PtCo4Ni (P3m1)

PtCo4Ni was derived from IrCo4Ni (P3m1; itself made from Co by substitution) by replacing Ir by Pt.

The geometry is from PBEsol (VASP, 450 eV cutoff) under symmetry constraints. Values from the machine-learned potential MACE-MPA-0 follow a separate relaxation.

Computing times, on virtual CPUs of a shared Intel Xeon server
Method | k-points | One run
PBEsol (VASP) | 16×16×3 | not given
MS-PBEl (VASP) | 16×16×3 | not given
r2SCAN (GPAW) | 16×16×3 | 8.5 min on 8 CPUs
MACE-MPA-0 | n/a | under 1 s on 1 CPU
PBEsol+DMFT (w2dynamics) | 22×22×4 | not given
One run is the wall time to compute the 6-atom cell from scratch, at fixed geometry with those k-points, plus any analysis of its bands, orbitals and charges, which differs between methods. DMFT's k-points and times are for primitive cells, which can have fewer atoms, and one run covers its bands and all the iterations of its loop.

The anisotropy is the energy with the spins across an axis, as a mean over such directions, less that with them along it. Here that axis is the crystal's main axis of symmetry. It is the spin-orbit part alone, with no dipolar or shape energy, for a perfectly ordered crystal at 0 K, from the magnetic force theorem on a finer k-mesh than the one listed (in the first method, 29×29×5). In tests on 17 metals, PBEsol gave the measured sign for 16, but came within a factor of two for only 10. The spins were started parallel, and another order may lie lower.

The crystal is trigonal (P3m1). Its primitive cell in fractional coordinates:
a, b, c = 2.561, 2.561, 12.079 Å; α, β, γ = 90°, 90°, 120°
Co 0.6667 0.3333 0.2508
Co 0.3333 0.6667 0.4105
Co 0.6667 0.3333 0.5686
Co 0.6667 0.3333 0.9305
Ni 0.3333 0.6667 0.09
Pt 0.3333 0.6667 0.7496

Method | Formation energy (eV/atom) | Spin moment per atom (μB) | Volume per atom (Å³) | Magnetocrystalline anisotropy (positive for an easy axis), in meV/atom
PBEsol | 0.052 | 1.30 | 11.44 | 0.228
MACE-MPA-0 | 0.040 | n/a | 12.06 | n/a

It has no band gap in PBEsol, and the states at the Fermi level are mainly Co d. With levels on about a quarter more k-points along each axis than its usual fine mesh, PBEsol gives a magnetocrystalline anisotropy (positive for an easy axis) of 0.184 meV/atom. Dynamical mean-field theory (PBEsol+DMFT in w2dynamics; U = 7.3 eV and J = 0.88 eV on Co d; U = 8.5 eV and J = 0.93 eV on Ni d) describes the paramagnet at 600 K. Such results depend on U and J. The paramagnet is a metal whose quasiparticles are damped, so its mass enhancement is rough. It has a mass enhancement of 2.5 and unscreened d moments of up to 1.2 μB.

At 0 K, MACE-MPA-0 finds no imaginary vibration at the zone centre. In PBEsol it is unstable against its elements.